Relaxed structures: CdZnS2

One point defect at a time was put into CdZnS2: S vacancy (next to 1 Cd and 3 Zn); Cd-on-Zn antisite (site 2 of 2). The perfect cell has 32 atoms. Its lattice was held, and the atoms relaxed.

CdZnS2 (P3m1), relaxed in vdW-DF-cx (SIESTA):
{"group": "P3m1", "cell": {"a": 3.979, "c": 13.21}, "sites": [["Cd", "1a", 0, 0, 0.7624], ["Cd", "1c", "2/3", "1/3", 0.4945], ["S", "1a", 0, 0, 0.4192], ["S", "1a", 0, 0, 0.9543], ["S", "1c", "2/3", "1/3", 0.1875], ["S", "1c", "2/3", "1/3", 0.6859], ["Zn", "1a", 0, 0, 0.2413], ["Zn", "1c", "2/3", "1/3", 0.009]]}

A neutral S vacancy (next to 1 Cd and 3 Zn) in CdZnS2 (P3m1), 32-atom cell, relaxed in PBEsol (VASP):
{"group": "P3m1", "cell": {"a": 7.875, "c": 13.071}, "sites": [["Cd", "1a", 0, 0, 0.5137], ["Cd", "1c", "2/3", "1/3", 0.1626], ["Cd", "3d", 0.1704, 0.3409, 0.2516], ["Cd", "3d", 0.5036, 0.0072, 0.4968], ["S", "1a", 0, 0, 0.3215], ["S", "1a", 0, 0, 0.813], ["S", "1c", "2/3", "1/3", 0.5852], ["S", "3d", 0.1645, 0.3291, 0.0532], ["S", "3d", 0.171, 0.342, 0.5813], ["S", "3d", 0.5008, 0.0016, 0.8199], ["S", "3d", 0.517, 0.0339, 0.3041], ["Zn", "1a", 0, 0, 0.9912], ["Zn", "1c", "2/3", "1/3", 0.7619], ["Zn", "3d", 0.0176, 0.5088, 0.9975], ["Zn", "3d", 0.1677, 0.3353, 0.759]]}

A neutral S vacancy (next to 1 Cd and 3 Zn) in CdZnS2 (P3m1), 32-atom cell, relaxed in vdW-DF-cx (SIESTA):
{"group": "P3m1", "cell": {"a": 7.958, "c": 13.21}, "sites": [["Cd", "1a", 0, 0, 0.5127], ["Cd", "1c", "2/3", "1/3", 0.159], ["Cd", "3d", 0.1715, 0.3429, 0.2535], ["Cd", "3d", 0.5037, 0.0075, 0.4959], ["S", "1a", 0, 0, 0.3209], ["S", "1a", 0, 0, 0.8135], ["S", "1c", "2/3", "1/3", 0.5835], ["S", "3d", 0.1647, 0.3293, 0.0551], ["S", "3d", 0.1711, 0.3421, 0.5796], ["S", "3d", 0.501, 0.0019, 0.8202], ["S", "3d", 0.5185, 0.0369, 0.3031], ["Zn", "1a", 0, 0, 0.9929], ["Zn", "1c", "2/3", "1/3", 0.761], ["Zn", "3d", 0.0109, 0.5055, 0.9992], ["Zn", "3d", 0.1673, 0.3346, 0.7587]]}

A neutral Cd-on-Zn antisite (site 2 of 2) in CdZnS2 (P3m1), 32-atom cell, relaxed in PBEsol (VASP):
{"group": "P3m1", "cell": {"a": 7.875, "c": 13.071}, "sites": [["Cd", "1a", 0, 0, 0.5052], ["Cd", "1a", 0, 0, 0.9926], ["Cd", "1c", "2/3", "1/3", 0.2335], ["Cd", "3d", 0.1683, 0.3367, 0.241], ["Cd", "3d", 0.5011, 0.0022, 0.5058], ["S", "1a", 0, 0, 0.3136], ["S", "1a", 0, 0, 0.8017], ["S", "1c", "2/3", "1/3", 0.0422], ["S", "1c", "2/3", "1/3", 0.5837], ["S", "3d", 0.0007, 0.5004, 0.8122], ["S", "3d", 0.1672, 0.3344, 0.5799], ["S", "3d", 0.1757, 0.3515, 0.0497], ["S", "3d", 0.5022, 0.0043, 0.3154], ["Zn", "1c", "2/3", "1/3", 0.7602], ["Zn", "3d", 0.0012, 0.5006, 0.9898], ["Zn", "3d", 0.1678, 0.3355, 0.7565]]}

A neutral Cd-on-Zn antisite (site 2 of 2) in CdZnS2 (P3m1), 32-atom cell, relaxed in vdW-DF-cx (SIESTA):
{"group": "P3m1", "cell": {"a": 7.958, "c": 13.21}, "sites": [["Cd", "1a", 0, 0, 0.5044], ["Cd", "1a", 0, 0, 0.9935], ["Cd", "1c", "2/3", "1/3", 0.2342], ["Cd", "3d", 0.1686, 0.3372, 0.2416], ["Cd", "3d", 0.501, 0.002, 0.5058], ["S", "1a", 0, 0, 0.3131], ["S", "1a", 0, 0, 0.803], ["S", "1c", "2/3", "1/3", 0.0431], ["S", "1c", "2/3", "1/3", 0.5823], ["S", "3d", 0.0007, 0.5003, 0.8118], ["S", "3d", 0.167, 0.3339, 0.5788], ["S", "3d", 0.1751, 0.3502, 0.0505], ["S", "3d", 0.5022, 0.0044, 0.3154], ["Zn", "1c", "2/3", "1/3", 0.7596], ["Zn", "3d", 0.0011, 0.5005, 0.99], ["Zn", "3d", 0.1673, 0.3346, 0.7563]]}
